K3MoS4 (I-43m)

The starting structure is a calculated one, made by putting other elements into a structure from the Materials Project or the Crystallography Open Database and relaxing it with the learned potential PET-OMat.

Method
Structure relaxed by r2SCAN in the program VASP. Relaxed separately: PBEsol (VASP) and the machine-learned potential MACE-MPA-0.

Computing times, on virtual CPUs of a shared Intel Xeon server
Method | k-points | One run
r2SCAN (VASP) | 7×7×7 | not given
r2SCAN (GPAW) | 7×7×7 | 7.3 min on 8 CPUs
PBEsol (VASP) | 7×7×7 | not given
v2-sregTM (VASP) | 7×7×7 | not given
LAK (VASP) | 7×7×7 | not given
MACE-MPA-0 | n/a | under 1 s on 1 CPU
PBEsol+DMFT (w2dynamics) | 6×6×6 | not given
One run is the wall time to compute the 8-atom cell from scratch, at fixed geometry with those k-points, plus any analysis of its bands, orbitals and charges, which differs between methods. DMFT's k-points and times are for primitive cells, which can have fewer atoms, and one run covers its bands and all the iterations of its loop.

A machine-learned potential finds that this structure, once disturbed, distorts and gains at least 6 meV per atom. r2SCAN tends to overstate a metal's moments. The formation energy's elemental references include the S8 molecule. The density of states is a broadened average over interpolated bands, and can be 20% or more from the value at the Fermi level itself. Bulk K3MoS4 was computed with parallel spins. At its relaxed geometry under PBEsol, the lower of two antiparallel starts ends within 15 meV per magnetic atom, so the true order is left open. That test may not hold for r2SCAN, which finds much larger moments.

Structure
The crystal is cubic (I-43m). Its primitive cell in extended XYZ format, in Å:
8
Lattice="-3.8476 3.8476 3.8476 3.8476 -3.8476 3.8476 3.8476 3.8476 -3.8476" pbc="T T T"
S -1.297 1.297 1.297
S 1.297 -1.297 1.297
S 2.55 2.55 2.55
S 1.297 1.297 -1.297
K 0 0 3.848
K 0 3.848 0
K 3.848 0 0
Mo 0 0 0

Properties
Method | Formation energy (eV/atom) | Spin moment per atom (μB) | Volume per atom (Å³) | Density of states at E_F (states/eV per atom)
r2SCAN | −1.165 | 0.13 | 28.48 | 0.46
PBEsol | −0.955 | 0.09 | 27.53 | 0.57
MACE-MPA-0 | −0.978 | n/a | 29.86 | n/a

It has no band gap in r2SCAN, and the states at the Fermi level are mainly Mo d and S p. The hybrid HSE06 in the program VASP has no result, as it failed a test of convergence. Dynamical mean-field theory (PBEsol+DMFT in w2dynamics; U = 3.7 eV and J = 0.53 eV on Mo d; a static U of 3 eV on S p) describes the paramagnet at 600 K. Such results depend on U and J, and some true Mott insulators stay metals. The paramagnet is a metal whose quasiparticles are damped, so its mass enhancement is rough. It has a mass enhancement of 1.6 and unscreened d moments of up to 0.8 μB.

Stability
At 0 K, MACE-MPA-0 finds almost no stiffness against one strain.